Crystal record: Nb4AuZnC2 (P-6m2)

This crystal was modelled from Nb4AuAlC2 (P-6m2) by replacing Al by Zn.

We optimised the atoms and lattice with plane-wave r2SCAN in our DFT code, keeping the symmetry. For comparison we relaxed it with PBEsol (our DFT code).

Computing times, on virtual CPUs of a shared AMD EPYC server
Method | k-points | One run
r2SCAN (our DFT code) | 13×13×3 | 56 s on 1 CPU
PBEsol (our DFT code) | 13×13×3 | 35 s on 1 CPU
TPSS (VASP) | 13×13×3 | not given
HSE06 (our DFT code) | 11×11×3 | 38 s on 6 CPUs
One run is the wall time to compute the 8-atom cell from scratch, at fixed geometry with those k-points, plus any analysis of its bands, orbitals and charges, which differs between methods.

The formation energy's elemental references include diamond-cubic C. The resistivity is only the part that phonons cause in a perfect, ordered crystal, by the Boltzmann equation with harmonic phonons and no thermal expansion. In tests, half of 74 compounds measured 1.1 to 2 times r2SCAN's value, or 1.2 to 2.1 times PBEsol's, in part from their defects. A quarter measured more, carbides often several times as much, and a few about a third less than was computed. Spin-orbit coupling is left out, and can matter with Au: in tests with Ta, W, Re, Ir and Pt, leaving it out put the resistivity 4 to 36% low. The mean over directions is the inverse of the mean conductivity, and is near a polycrystal's value.

data_Nb4AuZnC2
_symmetry_space_group_name_H-M 'P-6m2'
_symmetry_Int_Tables_number 187
_cell_length_a 3.15
_cell_length_b 3.15
_cell_length_c 13.732
_cell_angle_alpha 90
_cell_angle_beta 90
_cell_angle_gamma 120
loop_
_atom_site_label
_atom_site_fract_x
_atom_site_fract_y
_atom_site_fract_z
C1 0.3333 0.6667 0.253
Zn1 0 0 0.5
Nb1 0.6667 0.3333 0.3396
Nb2 0 0 0.1654
Au1 0.6667 0.3333 0

At 0 K, PBEsol finds no imaginary vibration in a supercell of 400 atoms.

Formation energy (eV/atom): r2SCAN gives −0.480, PBEsol gives −0.453
Volume per atom (Å³): r2SCAN gives 14.75, PBEsol gives 14.43
Resistivity from phonons at 300 K (mean over directions), in μΩ cm: PBEsol gives 37.7
Bulk modulus (GPa): PBEsol gives 191

It has no band gap in r2SCAN, and the states at the Fermi level are mainly Nb d. It has none in HSE06 either.